Relaxed structures: La8PtAs3Te4

One point defect at a time was put into La8PtAs3Te4: As vacancy; Te vacancy (site 2 of 2); Te interstitial. The perfect cell has 32 atoms. Its lattice was held, and the atoms relaxed.

A neutral As vacancy in La8PtAs3Te4 (R-3m), 32-atom cell, relaxed in r2SCAN:
{"group": "C2/m", "cell": {"a": 15.406, "b": 8.895, "c": 15.735, "beta": 109.05}, "sites": [["As", "2b", 0, 0.5, 0], ["As", "4e", 0.25, 0.25, 0], ["As", "4f", 0.25, 0.25, 0.5], ["La", "4i", 0.1212, 0.5, 0.3937], ["La", "4i", 0.1299, 0.5, 0.8878], ["La", "4i", 0.1307, 0, 0.388], ["La", "4i", 0.131, 0, 0.8865], ["La", "8j", 0.1167, 0.2441, 0.1097], ["La", "8j", 0.1242, 0.2544, 0.6137], ["Pt", "2a", 0, 0, 0], ["Pt", "2d", 0, 0.5, 0.5], ["Te", "4i", 0.2447, 0.5, 0.2495], ["Te", "4i", 0.2474, 0, 0.2502], ["Te", "8j", 0.0014, 0.2487, 0.7487]]}

A neutral As vacancy in La8PtAs3Te4 (R-3m), 32-atom cell, relaxed in PBEsol:
{"group": "C2/m", "cell": {"a": 15.172, "b": 8.759, "c": 15.474, "beta": 109.08}, "sites": [["As", "2b", 0, 0.5, 0], ["As", "4e", 0.25, 0.25, 0], ["As", "4f", 0.25, 0.25, 0.5], ["La", "4i", 0.1273, 0, 0.888], ["La", "4i", 0.1275, 0.5, 0.3882], ["La", "4i", 0.1289, 0.5, 0.8866], ["La", "4i", 0.1308, 0, 0.3869], ["La", "8j", 0.1199, 0.2486, 0.1126], ["La", "8j", 0.1216, 0.2575, 0.6126], ["Pt", "2a", 0, 0, 0], ["Pt", "2d", 0, 0.5, 0.5], ["Te", "4i", 0.249, 0, 0.2508], ["Te", "4i", 0.2496, 0, 0.7498], ["Te", "8j", 0.0004, 0.2488, 0.7491]]}

A neutral Te vacancy (site 2 of 2) in La8PtAs3Te4 (R-3m), 32-atom cell, relaxed in r2SCAN:
{"group": "C2/m", "cell": {"a": 15.406, "b": 8.895, "c": 15.735, "beta": 109.05}, "sites": [["As", "4i", 0.2487, 0.5, 0.2455], ["As", "8j", 0.0005, 0.2503, 0.7512], ["La", "4i", 0.12, 0, 0.8628], ["La", "4i", 0.1204, 0.5, 0.3608], ["La", "4i", 0.1219, 0, 0.3597], ["La", "4i", 0.1233, 0.5, 0.8619], ["La", "8j", 0.13, 0.2459, 0.1378], ["La", "8j", 0.1318, 0.2544, 0.6403], ["Pt", "4i", 0.2476, 0, 0.2475], ["Te", "2b", 0, 0.5, 0], ["Te", "2c", 0, 0, 0.5], ["Te", "2d", 0, 0.5, 0.5], ["Te", "4e", 0.25, 0.25, 0], ["Te", "4f", 0.25, 0.25, 0.5]]}

A neutral Te vacancy (site 2 of 2) in La8PtAs3Te4 (R-3m), 32-atom cell, relaxed in PBEsol:
{"group": "C2/m", "cell": {"a": 15.172, "b": 8.759, "c": 15.474, "beta": 109.08}, "sites": [["As", "4i", 0.2483, 0.5, 0.2445], ["As", "8j", 0.0004, 0.2498, 0.7513], ["La", "4i", 0.1204, 0, 0.8641], ["La", "4i", 0.1207, 0.5, 0.3619], ["La", "4i", 0.1216, 0, 0.3613], ["La", "4i", 0.1226, 0.5, 0.8632], ["La", "8j", 0.1296, 0.2467, 0.1369], ["La", "8j", 0.1312, 0.2532, 0.6394], ["Pt", "4i", 0.2476, 0, 0.2474], ["Te", "2b", 0, 0.5, 0], ["Te", "2c", 0, 0, 0.5], ["Te", "2d", 0, 0.5, 0.5], ["Te", "4e", 0.25, 0.25, 0], ["Te", "4f", 0.25, 0.25, 0.5]]}

A neutral Te interstitial in La8PtAs3Te4 (R-3m), 32-atom cell, relaxed in r2SCAN:
{"group": "R3m", "cell": {"a": 8.895, "c": 44.62}, "sites": [["As", "9b", 0.0002, 0.5001, 0.9971], ["As", "9b", 0.0008, 0.5004, 0.4988], ["La", "3a", 0, 0, 0.129], ["La", "3a", 0, 0, 0.3678], ["La", "3a", 0, 0, 0.6263], ["La", "3a", 0, 0, 0.8689], ["La", "9b", 0.0069, 0.5034, 0.1291], ["La", "9b", 0.016, 0.508, 0.3698], ["La", "9b", 0.1709, 0.3418, 0.2018], ["La", "9b", 0.174, 0.3481, 0.9582], ["Pt", "3a", 0, 0, 0.0622], ["Pt", "3a", 0, 0, 0.4988], ["Te", "3a", 0, 0, 0.2445], ["Te", "3a", 0, 0, 0.7515], ["Te", "3a", 0, 0, 0.9956], ["Te", "9b", 0.1671, 0.3342, 0.5816], ["Te", "9b", 0.1737, 0.3474, 0.0819]]}

A neutral Te interstitial in La8PtAs3Te4 (R-3m), 32-atom cell, relaxed in PBEsol:
{"group": "R3m", "cell": {"a": 8.759, "c": 43.874}, "sites": [["As", "9b", 0.0006, 0.5003, 0.9969], ["As", "9b", 0.0011, 0.5005, 0.499], ["La", "3a", 0, 0, 0.1294], ["La", "3a", 0, 0, 0.3679], ["La", "3a", 0, 0, 0.6258], ["La", "3a", 0, 0, 0.8693], ["La", "9b", 0.0054, 0.5027, 0.1288], ["La", "9b", 0.0212, 0.5106, 0.3697], ["La", "9b", 0.1703, 0.3405, 0.2023], ["La", "9b", 0.1734, 0.3468, 0.958], ["Pt", "3a", 0, 0, 0.0621], ["Pt", "3a", 0, 0, 0.4986], ["Te", "3a", 0, 0, 0.2445], ["Te", "3a", 0, 0, 0.752], ["Te", "3a", 0, 0, 0.9966], ["Te", "9b", 0.1672, 0.3344, 0.5815], ["Te", "9b", 0.1726, 0.3452, 0.0818]]}
